Relaxed structures: Ta3NbO10

Biaxial strain was applied to Ta3NbO10 in the (010) plane. Positive strain is tensile. Indices refer to the conventional cell of the ordered crystal (Pm). The atoms and the rest of the lattice relaxed, so that the only stress is the imposed one.

Ta3NbO10 (Pm), relaxed in PBE (VASP):
{"group": "Pm", "cell": {"a": 3.868, "b": 3.886, "c": 13.153, "beta": 90.3}, "sites": [["Nb", "1a", 0.7503, 0, 0.3941], ["O", "1a", 0.2394, 0, 0.4352], ["O", "1a", 0.2521, 0, 0.7499], ["O", "1a", 0.2582, 0, 0.0652], ["O", "1a", 0.7434, 0, 0.5657], ["O", "1a", 0.7558, 0, 0.9354], ["O", "1a", 0.7604, 0, 0.2502], ["O", "1b", 0.2408, 0.5, 0.6019], ["O", "1b", 0.2553, 0.5, 0.8995], ["O", "1b", 0.7256, 0.5, 0.3987], ["O", "1b", 0.7593, 0.5, 0.1033], ["Ta", "1a", 0.2459, 0, 0.6032], ["Ta", "1a", 0.255, 0, 0.8944], ["Ta", "1a", 0.7587, 0, 0.1033]]}

Ta3NbO10 (Pm), -1.2% biaxial strain in the (010) plane, relaxed in PBE (VASP):
{"group": "Pm", "cell": {"a": 3.822, "b": 3.893, "c": 12.995, "beta": 90.3}, "sites": [["Nb", "1a", 0.7437, 0, 0.3946], ["O", "1a", 0.239, 0, 0.4349], ["O", "1a", 0.2509, 0, 0.7498], ["O", "1a", 0.26, 0, 0.0652], ["O", "1a", 0.7421, 0, 0.5654], ["O", "1a", 0.7568, 0, 0.2503], ["O", "1a", 0.7576, 0, 0.9353], ["O", "1b", 0.2401, 0.5, 0.6017], ["O", "1b", 0.2584, 0.5, 0.8991], ["O", "1b", 0.7283, 0.5, 0.3987], ["O", "1b", 0.763, 0.5, 0.1033], ["Ta", "1a", 0.2438, 0, 0.6032], ["Ta", "1a", 0.2564, 0, 0.8948], ["Ta", "1a", 0.7599, 0, 0.1036]]}

Ta3NbO10 (Pm), -2.4% biaxial strain in the (010) plane, relaxed in PBE (VASP):
{"group": "Pm", "cell": {"a": 3.775, "b": 3.898, "c": 12.837, "beta": 90.3}, "sites": [["Nb", "1a", 0.7394, 0, 0.3949], ["O", "1a", 0.2365, 0, 0.4347], ["O", "1a", 0.2538, 0, 0.7497], ["O", "1a", 0.2616, 0, 0.0652], ["O", "1a", 0.7395, 0, 0.5651], ["O", "1a", 0.7593, 0, 0.9353], ["O", "1a", 0.7676, 0, 0.2505], ["O", "1b", 0.2364, 0.5, 0.6018], ["O", "1b", 0.2591, 0.5, 0.8987], ["O", "1b", 0.7237, 0.5, 0.3982], ["O", "1b", 0.7613, 0.5, 0.1036], ["Ta", "1a", 0.241, 0, 0.6031], ["Ta", "1a", 0.2585, 0, 0.8952], ["Ta", "1a", 0.7626, 0, 0.1039]]}

Ta3NbO10 (Pm), -3.6% biaxial strain in the (010) plane, other dimensions held, relaxed in PBE (VASP):
{"group": "Pm", "cell": {"a": 3.729, "b": 3.886, "c": 12.679, "beta": 90.3}, "sites": [["Nb", "1a", 0.5986, 0, 0.3893], ["O", "1a", 0.0856, 0, 0.4434], ["O", "1a", 0.3244, 0, 0.7445], ["O", "1a", 0.3974, 0, 0.064], ["O", "1a", 0.5873, 0, 0.5557], ["O", "1a", 0.8268, 0, 0.2562], ["O", "1a", 0.8954, 0, 0.9369], ["O", "1b", 0.0345, 0.5, 0.6208], ["O", "1b", 0.4174, 0.5, 0.8925], ["O", "1b", 0.5296, 0.5, 0.3779], ["O", "1b", 0.9222, 0.5, 0.1105], ["Ta", "1a", 0.0999, 0, 0.6083], ["Ta", "1a", 0.3886, 0, 0.8914], ["Ta", "1a", 0.8922, 0, 0.1085]]}
